Relaxed structures: IrCo2Al

Films of IrCo2Al with (110) faces were cut to different thicknesses. Each has the bulk's composition, and bare surfaces. The in-plane lattice was held at the bulk's, and all atoms relaxed.

IrCo2Al (P4/mmm), relaxed in r2SCAN:
{"group": "P4/mmm", "cell": {"a": 2.621, "c": 6.925}, "sites": [["Al", "1b", 0, 0, 0.5], ["Co", "2h", 0.5, 0.5, 0.2531], ["Ir", "1a", 0, 0, 0]]}

IrCo2Al (P4/mmm), relaxed in PBEsol:
{"group": "P4/mmm", "cell": {"a": 2.619, "c": 6.891}, "sites": [["Al", "1b", 0, 0, 0.5], ["Co", "2h", 0.5, 0.5, 0.2527], ["Ir", "1a", 0, 0, 0]]}

IrCo2Al (P4/mmm), relaxed in r2SCAN+rVV10:
{"group": "P4/mmm", "cell": {"a": 2.615, "c": 6.907}, "sites": [["Al", "1b", 0, 0, 0.5], ["Co", "2h", 0.5, 0.5, 0.2531], ["Ir", "1a", 0, 0, 0]]}

The (110) surface of IrCo2Al (P4/mmm), 3.7 Å film, spin-polarized, relaxed in r2SCAN:
8
Lattice="6.9223 0 0 0 3.7078 0 0 0 14.8497" pbc="T T F"
Al 3.461 1.854 6.336
Ir 0 1.854 6.528
Co 1.816 0 6.576
Co 5.106 0 6.576
Ir 0 0 8.322
Co 1.816 1.854 8.274
Co 5.106 1.854 8.274
Al 3.461 0 8.513

The (110) surface of IrCo2Al (P4/mmm), 3.7 Å film, spin-polarized, relaxed in PBEsol:
8
Lattice="6.8909 0 0 0 3.7035 0 0 0 14.8497" pbc="T T F"
Al 3.445 1.852 6.258
Ir 0 1.852 6.592
Co 1.879 0 6.681
Co 5.012 0 6.681
Co 1.879 1.852 8.168
Co 5.012 1.852 8.168
Ir 0 0 8.258
Al 3.445 0 8.591

The (110) surface of IrCo2Al (P4/mmm), 3.7 Å film, spin-polarized, relaxed in r2SCAN+rVV10:
8
Lattice="6.9066 0 0 0 3.6979 0 0 0 14.8497" pbc="T T F"
Al 3.453 1.849 6.329
Ir 0 1.849 6.527
Co 1.812 0 6.577
Co 5.095 0 6.577
Ir 0 0 8.322
Co 1.812 1.849 8.272
Co 5.095 1.849 8.272
Al 3.453 0 8.521

The (110) surface of IrCo2Al (P4/mmm), 5.5 Å film, spin-polarized, relaxed in r2SCAN:
12
Lattice="6.9223 0 0 0 3.7078 0 0 0 16.6994" pbc="T T F"
Al 3.461 1.854 6.294
Co 1.793 0 6.508
Co 5.13 0 6.508
Ir 0 1.854 6.496
Ir 0 0 8.35
Al 3.461 0 8.35
Co 1.812 1.854 8.35
Co 5.111 1.854 8.35
Co 1.793 0 10.192
Co 5.13 0 10.192
Ir 0 1.854 10.203
Al 3.461 1.854 10.405

The (110) surface of IrCo2Al (P4/mmm), 5.5 Å film, spin-polarized, relaxed in PBEsol:
12
Lattice="6.8909 0 0 0 3.7035 0 0 0 16.6994" pbc="T T F"
Al 3.445 1.852 6.319
Co 1.803 0 6.638
Co 5.088 0 6.638
Ir 0 1.852 6.559
Ir 0 0 8.35
Al 3.445 0 8.35
Co 1.755 1.852 8.35
Co 5.136 1.852 8.35
Co 1.803 0 10.062
Co 5.088 0 10.062
Ir 0 1.852 10.14
Al 3.445 1.852 10.38

The (110) surface of IrCo2Al (P4/mmm), 5.5 Å film, spin-polarized, relaxed in r2SCAN+rVV10:
12
Lattice="6.9066 0 0 0 3.6979 0 0 0 16.6994" pbc="T T F"
Al 3.453 1.849 6.289
Co 1.788 0 6.511
Co 5.119 0 6.511
Ir 0 1.849 6.499
Ir 0 0 8.35
Al 3.453 0 8.35
Co 1.807 1.849 8.35
Co 5.1 1.849 8.35
Co 1.788 0 10.188
Co 5.119 0 10.188
Ir 0 1.849 10.201
Al 3.453 1.849 10.41

The (110) surface of IrCo2Al (P4/mmm), 7.4 Å film, spin-polarized, relaxed in PBEsol:
16
Lattice="6.8909 0 0 0 3.7035 0 0 0 18.549" pbc="T T F"
Al 3.445 1.852 6.33
Ir 0 1.852 6.544
Co 1.809 0 6.645
Co 5.082 0 6.645
Ir 0 0 8.311
Co 1.74 1.852 8.35
Co 5.15 1.852 8.35
Al 3.445 0 8.351
Co 1.74 0 10.199
Co 5.15 0 10.199
Ir 0 1.852 10.238
Al 3.445 1.852 10.198
Co 1.809 1.852 11.904
Co 5.082 1.852 11.904
Ir 0 0 12.005
Al 3.445 0 12.219

The (110) surface of IrCo2Al (P4/mmm), 7.4 Å film, spin-polarized, relaxed in r2SCAN+rVV10:
16
Lattice="6.9066 0 0 0 3.6979 0 0 0 18.549" pbc="T T F"
Al 3.453 1.849 6.26
Ir 0 1.849 6.443
Co 1.776 0 6.462
Co 5.131 0 6.462
Ir 0 0 8.331
Al 3.453 0 8.306
Co 1.789 1.849 8.305
Co 5.117 1.849 8.305
Co 1.789 0 10.244
Co 5.117 0 10.244
Ir 0 1.849 10.218
Al 3.453 1.849 10.243
Ir 0 0 12.106
Co 1.776 1.849 12.087
Co 5.131 1.849 12.087
Al 3.453 0 12.29

The (110) surface of IrCo2Al (P4/mmm), 9.2 Å film, spin-polarized, relaxed in r2SCAN:
20
Lattice="6.9223 0 0 0 3.7078 0 0 0 20.3987" pbc="T T F"
Al 3.461 1.854 6.211
Co 1.796 0 6.438
Co 5.126 0 6.438
Ir 0 1.854 6.384
Co 1.792 1.854 8.229
Co 5.13 1.854 8.229
Ir 0 0 8.261
Al 3.461 0 8.277
Co 1.797 0 10.199
Co 5.125 0 10.199
Ir 0 1.854 10.199
Al 3.461 1.854 10.199
Ir 0 0 12.138
Al 3.461 0 12.122
Co 1.792 1.854 12.17
Co 5.13 1.854 12.17
Co 1.796 0 13.961
Co 5.126 0 13.961
Ir 0 1.854 14.015
Al 3.461 1.854 14.188

The (110) surface of IrCo2Al (P4/mmm), 9.2 Å film, spin-polarized, relaxed in PBEsol:
20
Lattice="6.8909 0 0 0 3.7035 0 0 0 20.3987" pbc="T T F"
Al 3.445 1.852 6.315
Ir 0 1.852 6.544
Co 1.81 0 6.632
Co 5.081 0 6.632
Ir 0 0 8.299
Al 3.445 0 8.346
Co 1.738 1.852 8.366
Co 5.153 1.852 8.366
Co 1.747 0 10.199
Co 5.143 0 10.199
Ir 0 1.852 10.199
Al 3.445 1.852 10.199
Co 1.738 1.852 12.033
Co 5.153 1.852 12.033
Ir 0 0 12.099
Al 3.445 0 12.053
Co 1.81 0 13.767
Co 5.081 0 13.767
Ir 0 1.852 13.855
Al 3.445 1.852 14.084

The (110) surface of IrCo2Al (P4/mmm), 9.2 Å film, spin-polarized, relaxed in r2SCAN+rVV10:
20
Lattice="6.9066 0 0 0 3.6979 0 0 0 20.3987" pbc="T T F"
Al 3.453 1.849 6.209
Co 1.791 0 6.447
Co 5.116 0 6.447
Ir 0 1.849 6.393
Co 1.788 1.849 8.236
Co 5.118 1.849 8.236
Ir 0 0 8.269
Al 3.453 0 8.28
Co 1.793 0 10.199
Co 5.113 0 10.199
Ir 0 1.849 10.199
Al 3.453 1.849 10.199
Ir 0 0 12.13
Al 3.453 0 12.119
Co 1.788 1.849 12.163
Co 5.118 1.849 12.163
Co 1.791 0 13.952
Co 5.116 0 13.952
Ir 0 1.849 14.005
Al 3.453 1.849 14.19
